Relaxed structures: Ti2NbVO8

Biaxial strain was applied to Ti2NbVO8 in the (010) plane. Positive strain is tensile. Indices refer to the conventional cell of the ordered crystal (Immm). The atoms and the rest of the lattice relaxed, so that the only stress is the imposed one.

Ti2NbVO8 (Immm), spin-polarized, relaxed in PBEsol (Quantum ESPRESSO):
{"group": "Immm", "cell": {"a": 5.896, "b": 6.527, "c": 6.588}, "sites": [["Nb", "2b", 0, 0.5, 0.5], ["O", "4g", 0, 0.303, 0], ["O", "4h", 0, 0.1949, 0.5], ["O", "8m", 0.2477, 0, 0.1992], ["Ti", "4f", 0.2455, 0.5, 0], ["V", "2a", 0, 0, 0]]}

Ti2NbVO8 (Immm), -0.8% biaxial strain in the (010) plane, spin-polarized, relaxed in PBEsol (Quantum ESPRESSO):
{"group": "Immm", "cell": {"a": 5.849, "b": 6.536, "c": 6.546}, "sites": [["Nb", "2b", 0, 0.5, 0.5], ["O", "4i", 0, 0, 0.3026], ["O", "4j", 0, 0.5, 0.1959], ["O", "8n", 0.2465, 0.1997, 0], ["Ti", "4f", 0.2456, 0, 0.5], ["V", "2a", 0, 0, 0]]}

Ti2NbVO8 (Immm), -1.6% biaxial strain in the (010) plane, spin-polarized, relaxed in PBEsol (Quantum ESPRESSO):
{"group": "Immm", "cell": {"a": 5.802, "b": 6.483, "c": 6.565}, "sites": [["Nb", "2b", 0, 0.5, 0.5], ["O", "4i", 0, 0, 0.302], ["O", "4j", 0, 0.5, 0.1969], ["O", "8n", 0.2453, 0.2003, 0], ["Ti", "4f", 0.2457, 0, 0.5], ["V", "2a", 0, 0, 0]]}

Ti2NbVO8 (Immm), -2.4% biaxial strain in the (010) plane, spin-polarized, relaxed in PBEsol (Quantum ESPRESSO):
{"group": "Immm", "cell": {"a": 5.755, "b": 6.43, "c": 6.584}, "sites": [["Nb", "2b", 0, 0.5, 0.5], ["O", "4i", 0, 0, 0.3014], ["O", "4j", 0, 0.5, 0.198], ["O", "8n", 0.2442, 0.2009, 0], ["Ti", "4f", 0.2458, 0, 0.5], ["V", "2a", 0, 0, 0]]}

Ti2NbVO8 (Immm), -2.4% biaxial strain in the (010) plane, other dimensions held, spin-polarized, relaxed in PBEsol (Quantum ESPRESSO):
{"group": "Immm", "cell": {"a": 5.755, "b": 6.43, "c": 6.527}, "sites": [["Nb", "2b", 0, 0.5, 0.5], ["O", "4i", 0, 0, 0.3009], ["O", "4j", 0, 0.5, 0.1975], ["O", "8n", 0.2442, 0.2011, 0], ["Ti", "4f", 0.2457, 0, 0.5], ["V", "2a", 0, 0, 0]]}
